Relaxed structures: BAs

Sheets with different numbers of (0001) layers were taken from layered BAs, stacked as in the bulk. Each sheet stands free in vacuum, and its atoms and in-plane lattice relaxed.

A sheet of BAs (P63/mmc), 5 layers, relaxed in rev-vdW-DF2 (VASP):
10
Lattice="3.388 0 0 -1.694 2.9341 0 0 0 27.7142" pbc="T T F"
B 0 0 6.546
As 1.694 0.978 6.538
B 0 0 10.191
As 0 1.956 10.201
B 0 0 13.857
As 1.694 0.978 13.857
B 0 0 17.523
As 0 1.956 17.514
B 0 0 21.168
As 1.694 0.978 21.176
